In2TeO (R-3m)

In2TeO was derived from In2TeS (R-3m; itself made from InTe by substitution) by replacing S by O.

The geometry is from r2SCAN (VASP, 520 eV cutoff) under symmetry constraints. Values from PBE (Quantum ESPRESSO) and the machine-learned potential SevenNet-0 follow a separate relaxation.

Computing times, on virtual CPUs of a shared server
Method | k-points | One run
r2SCAN (VASP) | 10×10×10 | not given
r2SCAN (GPAW) | 10×10×10 | 6 min on 8 CPUs
PBE (Quantum ESPRESSO) | 10×10×10 | not given
LAK (VASP) | 10×10×10 | not given
SevenNet-0 | n/a | under 1 s on 1 CPU
One run is the wall time to compute the 4-atom cell from scratch, at fixed geometry with those k-points, plus any analysis of its bands, orbitals and charges, which differs between methods.

A machine-learned potential finds that this structure, once disturbed, distorts and gains at least 238 meV per atom. The density of states is a broadened average over interpolated bands, and can be 20% or more from the value at the Fermi level itself. The Fermi velocity is from interpolated bands, which at times puts it 10 to 20% too low.

The crystal is trigonal (R-3m). Its primitive cell in JSON:
{"lattice_angstrom": [[1.972, 3.4156, 0.0], [-1.972, 3.4156, 0.0], [0.0, -2.2771, 6.3374]], "species": ["O", "In", "In", "Te"], "fractional": [[0.0, 0.0, 0.0], [0.2718, 0.2718, 0.8153], [0.7282, 0.7282, 0.1847], [0.5, 0.5, 0.5]]}

At 0 K, SevenNet-0 finds it unstable against strain.

Formation energy (eV/atom): r2SCAN gives −0.514, PBE gives −0.398, SevenNet-0 gives −0.460
Volume per atom (Å³): r2SCAN gives 21.34, PBE gives 22.00, SevenNet-0 gives 21.46
Density of states at E_F (states/eV per atom): r2SCAN gives 0.29, PBE gives 0.36
Mean Fermi velocity (10⁵ m/s): r2SCAN gives 5.3, PBE gives 4.9

It has no band gap in r2SCAN, and the states at the Fermi level are mainly In s and O p.